Cubic FeCo2Pb from first principles

FeCo2Pb was derived from FeCo2Ga (Fm-3m) by replacing Ga by Pb.

How was it computed?
r2SCAN: meta-GGA DFT (our DFT code), gave the structure
HSE06: hybrid DFT (our DFT code), relaxed for itself
PBEsol: plane-wave DFT (our DFT code), relaxed for itself

Computing times, on virtual CPUs of a shared AMD EPYC server
Method | k-points | One run
r2SCAN (our DFT code) | 12×12×12 | 46 s on 1 CPU
r2SCAN (VASP) | 12×12×12 | not given
PBEsol (our DFT code) | 12×12×12 | 31 s on 1 CPU
SCAN (VASP) | 12×12×12 | not given
r2SCAN+SOC (VASP) | 12×12×12 | not given
HSE06 (our DFT code) | 10×10×10 | 58 s on 12 CPUs
HISS (our DFT code) | 10×10×10 | 34 s on 12 CPUs
PBEsol+DMFT (w2dynamics) | 18×18×18 | not given
One run is the wall time to compute the 4-atom cell from scratch, at fixed geometry with those k-points, plus any analysis of its bands, orbitals and charges, which differs between methods. DMFT's k-points and times are for primitive cells, which can have fewer atoms, and one run covers its bands and all the iterations of its loop.

HSE06 tends to make a metal's bands too wide and its moments too large, so a GGA is often nearer to measurement. The density of states is a broadened average over interpolated bands, and can be 20% or more from the value at the Fermi level itself. Bulk FeCo2Pb was computed with parallel spins. At its relaxed geometry under PBEsol, one antiparallel start ends about 80 meV per magnetic atom higher, and no other order was tried.

Where are the atoms?
The crystal is cubic (Fm-3m). Its primitive cell in POSCAR format:
FeCo2Pb
1.0
0 3.0377 3.0377
3.0377 0 3.0377
3.0377 3.0377 0
Fe Co Pb
1 2 1
Direct
0 0 0
0.25 0.25 0.25
0.75 0.75 0.75
0.5 0.5 0.5

What is known of its stability?
At 0 K, PBEsol finds no imaginary vibration at the zone centre, though the hybrid HISS in our DFT code finds it unstable against strain. In r2SCAN it is unstable against its elements.

What does the calculation predict?
Formation energy (eV/atom): r2SCAN gives 0.275, HSE06 gives 0.103, PBEsol gives 0.348
Spin moment per atom (μB): r2SCAN gives 1.50, HSE06 gives 1.57, PBEsol gives 1.39
Volume per atom (Å³): r2SCAN gives 14.02, HSE06 gives 14.41, PBEsol gives 13.58
Bulk modulus (GPa): r2SCAN gives 160, HSE06 gives 105, PBEsol gives 162
Density of states at E_F (states/eV per atom): r2SCAN gives 0.17, HSE06 gives 0.37, PBEsol gives 1.36
Shear modulus (GPa): r2SCAN gives 58, HSE06 gives 54, PBEsol gives 34

It has no band gap in r2SCAN. It has none in HSE06 or HISS either. Dynamical mean-field theory (PBEsol+DMFT in w2dynamics; U = 7.3 eV and J = 0.88 eV on Co d; U = 6.6 eV and J = 0.82 eV on Fe d) describes the paramagnet at 600 K. Such results depend on U and J. The paramagnet is a bad metal, in which d electrons of Fe scatter too strongly to form quasiparticles, so it has no mass enhancement. It has unscreened d moments of up to 2.7 μB.